Relaxed structures: TiNbMoAl

In TiNbMoAl, every Ti atom was replaced by Ag, Ta or W. Each began in the structure of TiNbMoAl, and the atoms and the lattice relaxed within its symmetry.

TiNbMoAl (P4mm), relaxed in AM05 (VASP):
{"group": "P4mm", "cell": {"a": 3.243, "c": 6.109}, "sites": [["Al", "1b", 0.5, 0.5, 0.7427], ["Mo", "1b", 0.5, 0.5, 0.2332], ["Nb", "1a", 0, 0, 0.476], ["Ti", "1a", 0, 0, 0.0012]]}

TiNbMoAl (P4mm), relaxed in vdW-DF3-opt1 (Quantum ESPRESSO):
{"group": "P4mm", "cell": {"a": 3.25, "c": 6.105}, "sites": [["Al", "1b", 0.5, 0.5, 0.7428], ["Mo", "1b", 0.5, 0.5, 0.2333], ["Nb", "1a", 0, 0, 0.4763], ["Ti", "1a", 0, 0, 0.0007]]}

TiNbMoAl (P4mm), relaxed in LAK (VASP):
{"group": "P4mm", "cell": {"a": 3.319, "c": 6.178}, "sites": [["Al", "1b", 0.5, 0.5, 0.743], ["Mo", "1b", 0.5, 0.5, 0.2353], ["Nb", "1a", 0, 0, 0.4782], ["Ti", "1a", 0, 0, 0.9966]]}

TiNbMoAl (P4mm), relaxed in HSEsol (our DFT code):
{"group": "P4mm", "cell": {"a": 3.233, "c": 6.103}, "sites": [["Al", "1b", 0.5, 0.5, 0.742], ["Mo", "1b", 0.5, 0.5, 0.2338], ["Nb", "1a", 0, 0, 0.4749], ["Ti", "1a", 0, 0, 0.0025]]}

TiNbMoAl (P4mm), relaxed in optB88-vdW (CP2K):
{"group": "P4mm", "cell": {"a": 3.283, "c": 6.159}, "sites": [["Al", "1b", 0.5, 0.5, 0.7431], ["Mo", "1b", 0.5, 0.5, 0.2328], ["Nb", "1a", 0, 0, 0.4767], ["Ti", "1a", 0, 0, 0.0005]]}

AgNbMoAl (P4mm), relaxed in PBEsol (our DFT code):
{"group": "P4mm", "cell": {"a": 3.335, "c": 5.959}, "sites": [["Ag", "1a", 0, 0, 0.9663], ["Al", "1b", 0.5, 0.5, 0.7466], ["Mo", "1b", 0.5, 0.5, 0.2742], ["Nb", "1a", 0, 0, 0.466]]}

AgNbMoAl (P4mm), relaxed in AM05 (VASP):
{"group": "P4mm", "cell": {"a": 3.332, "c": 5.97}, "sites": [["Ag", "1a", 0, 0, 0.9675], ["Al", "1b", 0.5, 0.5, 0.7459], ["Mo", "1b", 0.5, 0.5, 0.2727], ["Nb", "1a", 0, 0, 0.467]]}

AgNbMoAl (P4mm), relaxed in LAK (VASP):
{"group": "P4mm", "cell": {"a": 3.393, "c": 6.189}, "sites": [["Ag", "1a", 0, 0, 0.9671], ["Al", "1b", 0.5, 0.5, 0.7377], ["Mo", "1b", 0.5, 0.5, 0.2781], ["Nb", "1a", 0, 0, 0.4702]]}

AgNbMoAl (P4mm), relaxed in HSE06 (our DFT code):
{"group": "P4mm", "cell": {"a": 3.339, "c": 6.064}, "sites": [["Ag", "1a", 0, 0, 0.9667], ["Al", "1b", 0.5, 0.5, 0.7424], ["Mo", "1b", 0.5, 0.5, 0.2778], ["Nb", "1a", 0, 0, 0.4663]]}

TaNbMoAl (P4mm), relaxed in PBEsol (our DFT code):
{"group": "P4mm", "cell": {"a": 3.302, "c": 6.04}, "sites": [["Al", "1b", 0.5, 0.5, 0.7377], ["Mo", "1b", 0.5, 0.5, 0.2371], ["Nb", "1a", 0, 0, 0.4829], ["Ta", "1a", 0, 0, 0.9954]]}

TaNbMoAl (P4mm), relaxed in AM05 (VASP):
{"group": "P4mm", "cell": {"a": 3.299, "c": 6.052}, "sites": [["Al", "1b", 0.5, 0.5, 0.738], ["Mo", "1b", 0.5, 0.5, 0.2364], ["Nb", "1a", 0, 0, 0.4828], ["Ta", "1a", 0, 0, 0.9959]]}

TaNbMoAl (P4mm), relaxed in LAK (VASP):
{"group": "P4mm", "cell": {"a": 3.382, "c": 6.091}, "sites": [["Al", "1b", 0.5, 0.5, 0.7389], ["Mo", "1b", 0.5, 0.5, 0.2355], ["Nb", "1a", 0, 0, 0.4857], ["Ta", "1a", 0, 0, 0.993]]}

TaNbMoAl (P4mm), relaxed in HSE06 (our DFT code):
{"group": "P4mm", "cell": {"a": 3.327, "c": 6.032}, "sites": [["Al", "1b", 0.5, 0.5, 0.7373], ["Mo", "1b", 0.5, 0.5, 0.2371], ["Nb", "1a", 0, 0, 0.4822], ["Ta", "1a", 0, 0, 0.9965]]}

WNbMoAl (P4mm), relaxed in PBEsol (our DFT code):
{"group": "P4mm", "cell": {"a": 3.282, "c": 5.903}, "sites": [["Al", "1b", 0.5, 0.5, 0.7461], ["Mo", "1b", 0.5, 0.5, 0.2323], ["Nb", "1a", 0, 0, 0.4844], ["W", "1a", 0, 0, 0.9903]]}

WNbMoAl (P4mm), relaxed in AM05 (VASP):
{"group": "P4mm", "cell": {"a": 3.263, "c": 5.954}, "sites": [["Al", "1b", 0.5, 0.5, 0.7471], ["Mo", "1b", 0.5, 0.5, 0.2304], ["Nb", "1a", 0, 0, 0.4833], ["W", "1a", 0, 0, 0.9924]]}

WNbMoAl (P4mm), relaxed in vdW-DF3-opt1 (Quantum ESPRESSO):
{"group": "P4mm", "cell": {"a": 3.307, "c": 5.846}, "sites": [["Al", "1b", 0.5, 0.5, 0.7456], ["Mo", "1b", 0.5, 0.5, 0.2332], ["Nb", "1a", 0, 0, 0.4867], ["W", "1a", 0, 0, 0.9876]]}

WNbMoAl (P4mm), relaxed in LAK (VASP):
{"group": "P4mm", "cell": {"a": 3.373, "c": 5.892}, "sites": [["Al", "1b", 0.5, 0.5, 0.7461], ["Mo", "1b", 0.5, 0.5, 0.2321], ["Nb", "1a", 0, 0, 0.4908], ["W", "1a", 0, 0, 0.9842]]}

WNbMoAl (P4mm), relaxed in HSEsol (our DFT code):
{"group": "P4mm", "cell": {"a": 3.297, "c": 5.8}, "sites": [["Al", "1b", 0.5, 0.5, 0.7455], ["Mo", "1b", 0.5, 0.5, 0.2331], ["Nb", "1a", 0, 0, 0.4864], ["W", "1a", 0, 0, 0.9881]]}

WNbMoAl (P4mm), relaxed in HSE06 (our DFT code):
{"group": "P4mm", "cell": {"a": 3.319, "c": 5.823}, "sites": [["Al", "1b", 0.5, 0.5, 0.7455], ["Mo", "1b", 0.5, 0.5, 0.2331], ["Nb", "1a", 0, 0, 0.4872], ["W", "1a", 0, 0, 0.9873]]}

WNbMoAl (P4mm), relaxed in optB88-vdW (CP2K):
{"group": "P4mm", "cell": {"a": 3.339, "c": 5.9}, "sites": [["Al", "1b", 0.5, 0.5, 0.7462], ["Mo", "1b", 0.5, 0.5, 0.2325], ["Nb", "1a", 0, 0, 0.4875], ["W", "1a", 0, 0, 0.9869]]}

WNbMoAl (P4mm), held on the lattice of TiNbMoAl, relaxed in r2SCAN (our DFT code):
{"group": "P4mm", "cell": {"a": 3.269, "c": 6.142}, "sites": [["Al", "1b", 0.5, 0.5, 0.7493], ["Mo", "1b", 0.5, 0.5, 0.2295], ["Nb", "1a", 0, 0, 0.4809], ["W", "1a", 0, 0, 0.9935]]}

WNbMoAl (P4mm), held on the lattice of TiNbMoAl, relaxed in PBEsol (our DFT code):
{"group": "P4mm", "cell": {"a": 3.243, "c": 6.106}, "sites": [["Al", "1b", 0.5, 0.5, 0.748], ["Mo", "1b", 0.5, 0.5, 0.2301], ["Nb", "1a", 0, 0, 0.4806], ["W", "1a", 0, 0, 0.9944]]}

WNbMoAl (P4mm), held on the lattice of TiNbMoAl, relaxed in AM05 (VASP):
{"group": "P4mm", "cell": {"a": 3.243, "c": 6.108}, "sites": [["Al", "1b", 0.5, 0.5, 0.7487], ["Mo", "1b", 0.5, 0.5, 0.2286], ["Nb", "1a", 0, 0, 0.4804], ["W", "1a", 0, 0, 0.9953]]}

WNbMoAl (P4mm), held on the lattice of TiNbMoAl, relaxed in LAK (VASP):
{"group": "P4mm", "cell": {"a": 3.32, "c": 6.178}, "sites": [["Al", "1b", 0.5, 0.5, 0.7493], ["Mo", "1b", 0.5, 0.5, 0.2294], ["Nb", "1a", 0, 0, 0.4852], ["W", "1a", 0, 0, 0.9892]]}

WNbMoAl (P4mm), held on the lattice of TiNbMoAl, relaxed in HSE06 (our DFT code):
{"group": "P4mm", "cell": {"a": 3.255, "c": 6.142}, "sites": [["Al", "1b", 0.5, 0.5, 0.7492], ["Mo", "1b", 0.5, 0.5, 0.23], ["Nb", "1a", 0, 0, 0.4785], ["W", "1a", 0, 0, 0.9955]]}
